Relaxed structures: SnHgSe2

Biaxial strain was applied to SnHgSe2 in the (001) plane. Positive strain is tensile. Indices refer to the conventional cell of the ordered crystal (Cm). The atoms and the rest of the lattice relaxed, so that the only stress is the imposed one.

SnHgSe2 (Cm), -0.5% biaxial strain in the (001) plane, relaxed in PBE+D3(BJ) (VASP):
{"group": "Cm", "cell": {"a": 11.684, "b": 4.097, "c": 4.685, "beta": 110.04}, "sites": [["Hg", "2a", 0.4008, 0.5, 0.0677], ["Se", "2a", 0.1535, 0.5, 0.6271], ["Se", "2a", 0.3322, 0, 0.3581], ["Sn", "2a", 0.1134, 0, 0.9471]]}

SnHgSe2 (Cm), +0.5% biaxial strain in the (001) plane, relaxed in PBE+D3(BJ) (VASP):
{"group": "Cm", "cell": {"a": 11.801, "b": 4.138, "c": 4.583, "beta": 110.22}, "sites": [["Hg", "2a", 0.1012, 0, 0.9406], ["Se", "2a", 0.1649, 0.5, 0.639], ["Se", "2a", 0.3482, 0, 0.3749], ["Sn", "2a", 0.3857, 0.5, 0.0455]]}

SnHgSe2 (Cm), +1% biaxial strain in the (001) plane, relaxed in PBE+D3(BJ) (VASP):
{"group": "Cm", "cell": {"a": 11.86, "b": 4.159, "c": 4.534, "beta": 110.34}, "sites": [["Hg", "2a", 0.3976, 0.5, 0.0544], ["Se", "2a", 0.1509, 0.5, 0.6242], ["Se", "2a", 0.3366, 0, 0.3623], ["Sn", "2a", 0.1148, 0, 0.959]]}

SnHgSe2 (Cm), +1% biaxial strain in the (001) plane, other dimensions held, relaxed in PBE+D3(BJ) (VASP):
{"group": "Cm", "cell": {"a": 11.86, "b": 4.159, "c": 4.64, "beta": 110.3}, "sites": [["Hg", "2a", 0.3995, 0.5, 0.0614], ["Se", "2a", 0.1519, 0.5, 0.6295], ["Se", "2a", 0.3344, 0, 0.3555], ["Sn", "2a", 0.1142, 0, 0.9536]]}
